MnRh2Pt6 (C2/m)

This crystal was derived from MnRh2Ni6 (C2/m) by replacing Ni by Pt.

How was it computed?
Structure relaxed by PBEsol in our DFT code. Also run on that structure: the hybrid HSE06 (our DFT code). Relaxed separately: the machine-learned potential SevenNet-0.

Computing times, on virtual CPUs of a shared AMD EPYC server
Method | k-points | One run
PBEsol (our DFT code) | 10×10×6 | 2 min on 2 CPUs
r2SCAN (our DFT code) | 10×10×6 | 93 s on 2 CPUs
TM (VASP) | 10×10×6 | not given
HSE06 (our DFT code) | 10×10×6 | 2.4 min on 16 CPUs
HISS (our DFT code) | 10×10×6 | 2.6 min on 16 CPUs
SevenNet-0 | n/a | under 1 s on 1 CPU
PBEsol+DMFT (w2dynamics) | 10×6×10 | not given
One run is the wall time to compute the 9-atom cell from scratch, at fixed geometry with those k-points, plus any analysis of its bands, orbitals and charges, which differs between methods. DMFT's k-points and times are for primitive cells, which can have fewer atoms, and one run covers its bands and all the iterations of its loop.

The formation energy's elemental references include antiferromagnetic fcc Mn. HSE06 tends to make a metal's bands too wide and its moments too large, so a GGA is often nearer to measurement. The density of states is a broadened average over interpolated bands, and can be 20% or more from the value at the Fermi level itself. Bulk MnRh2Pt6 was computed with parallel spins. At its relaxed geometry under PBEsol, the lower of two antiparallel starts ends about 30 meV per magnetic atom lower, so the moment, gap and stability given are not the ground state's.

Where are the atoms?
data_MnRh2Pt6
_symmetry_space_group_name_H-M 'C2/m'
_symmetry_Int_Tables_number 12
_cell_length_a 11.627
_cell_length_b 3.852
_cell_length_c 6.12
_cell_angle_alpha 90
_cell_angle_beta 108.69
_cell_angle_gamma 90
loop_
_atom_site_label
_atom_site_fract_x
_atom_site_fract_y
_atom_site_fract_z
Mn1 0 0 0
Pt1 0.1092 0 0.6734
Pt2 0.2201 0 0.3311
Pt3 0.6592 0 0.0018
Rh1 0.5541 0 0.3342

What is known of its stability?
At 0 K, SevenNet-0 finds no imaginary vibration in a supercell of 72 atoms.

What does the calculation predict?
Formation energy (eV/atom): PBEsol gives −0.123, SevenNet-0 gives −0.086
Spin moment per atom (μB): PBEsol gives 0.40, HSE06 gives 0.64
Volume per atom (Å³): PBEsol gives 14.43, SevenNet-0 gives 14.96
Bulk modulus (GPa): SevenNet-0 gives 201
Density of states at E_F (states/eV per atom): PBEsol gives 1.37, HSE06 gives 0.67

It has no band gap in PBEsol, and the states at the Fermi level are mainly Pt d and Rh d. It has none in HSE06 or HISS either. The hybrid HISS in our DFT code disagrees on the spin moment per atom, giving 1.07 μB. Dynamical mean-field theory (PBEsol+DMFT in w2dynamics; U = 6 eV and J = 0.76 eV on Mn d; U = 4.5 eV and J = 0.67 eV on Rh d) describes the paramagnet at 600 K. Such results depend on U and J. The paramagnet is a metal whose carriers scatter off the localised d electrons of Mn, so no mass enhancement is given. It has unscreened d moments of up to 3.8 μB.